Relaxed structures: SrPdNiSb2

One point defect at a time was put into SrPdNiSb2: Ni vacancy; Ni-on-Pd antisite. The perfect cell has 30 atoms. Its lattice was held, and the atoms relaxed.

A neutral Ni vacancy in SrPdNiSb2 (P4/nmm), 30-atom cell, relaxed in r2SCAN (VASP):
{"group": "C222", "cell": {"a": 6.44, "b": 19.319, "c": 10.724}, "sites": [["Ni", "2b", 0, 0.5, 0], ["Ni", "4g", 0, 0.1687, 0], ["Ni", "4g", 0, 0.3267, 0], ["Pd", "4k", 0.25, 0.25, 0.6337], ["Pd", "8l", 0.2489, 0.0821, 0.3587], ["Sb", "2c", 0, 0.5, 0.5], ["Sb", "2d", 0, 0, 0.5], ["Sb", "4h", 0, 0.1655, 0.5], ["Sb", "4h", 0, 0.3348, 0.5], ["Sb", "4k", 0.25, 0.25, 0.8825], ["Sb", "8l", 0.2406, 0.4124, 0.1082], ["Sr", "4k", 0.25, 0.25, 0.2395], ["Sr", "8l", 0.247, 0.0821, 0.7693]]}

A neutral Ni vacancy in SrPdNiSb2 (P4/nmm), 30-atom cell, relaxed in PBEsol (VASP):
{"group": "C222", "cell": {"a": 6.381, "b": 19.144, "c": 10.64}, "sites": [["Ni", "2b", 0, 0.5, 0], ["Ni", "4g", 0, 0.1692, 0], ["Ni", "4g", 0, 0.3273, 0], ["Pd", "4k", 0.25, 0.25, 0.6344], ["Pd", "8l", 0.2487, 0.0822, 0.3572], ["Sb", "2c", 0, 0.5, 0.5], ["Sb", "2d", 0, 0, 0.5], ["Sb", "4h", 0, 0.1654, 0.5], ["Sb", "4h", 0, 0.3348, 0.5], ["Sb", "4k", 0.25, 0.25, 0.8818], ["Sb", "8l", 0.2436, 0.4132, 0.1076], ["Sr", "4k", 0.25, 0.25, 0.2382], ["Sr", "8l", 0.2488, 0.0824, 0.7691]]}

A neutral Ni-on-Pd antisite in SrPdNiSb2 (P4/nmm), 30-atom cell, relaxed in r2SCAN (VASP):
{"group": "Cmm2", "cell": {"a": 6.44, "b": 19.319, "c": 10.724}, "sites": [["Ni", "2a", 0, 0, 0.6222], ["Ni", "4c", 0.25, 0.25, 0.0013], ["Ni", "8f", 0.2316, 0.0797, 0.997], ["Pd", "2b", 0, 0.5, 0.3615], ["Pd", "4e", 0, 0.1664, 0.3647], ["Pd", "4e", 0, 0.335, 0.6411], ["Sb", "2a", 0, 0, 0.865], ["Sb", "2b", 0, 0.5, 0.1072], ["Sb", "4c", 0.25, 0.25, 0.5036], ["Sb", "4e", 0, 0.1667, 0.1135], ["Sb", "4e", 0, 0.3365, 0.8933], ["Sb", "8f", 0.2452, 0.0816, 0.5037], ["Sr", "2a", 0, 0, 0.2377], ["Sr", "2b", 0, 0.5, 0.7631], ["Sr", "4e", 0, 0.1684, 0.7649], ["Sr", "4e", 0, 0.3345, 0.238]]}

A neutral Ni-on-Pd antisite in SrPdNiSb2 (P4/nmm), 30-atom cell, relaxed in PBEsol (VASP):
{"group": "Cmm2", "cell": {"a": 6.381, "b": 19.144, "c": 10.64}, "sites": [["Ni", "2a", 0, 0, 0.6226], ["Ni", "4c", 0.25, 0.25, 0.0013], ["Ni", "8f", 0.23, 0.079, 0.997], ["Pd", "2b", 0, 0.5, 0.36], ["Pd", "4e", 0, 0.1667, 0.3637], ["Pd", "4e", 0, 0.3349, 0.6429], ["Sb", "2a", 0, 0, 0.8629], ["Sb", "2b", 0, 0.5, 0.1075], ["Sb", "4c", 0.25, 0.25, 0.5041], ["Sb", "4e", 0, 0.1667, 0.1139], ["Sb", "4e", 0, 0.3371, 0.8938], ["Sb", "8f", 0.2462, 0.0819, 0.5034], ["Sr", "2a", 0, 0, 0.2374], ["Sr", "2b", 0, 0.5, 0.7632], ["Sr", "4e", 0, 0.1686, 0.766], ["Sr", "4e", 0, 0.3344, 0.2368]]}
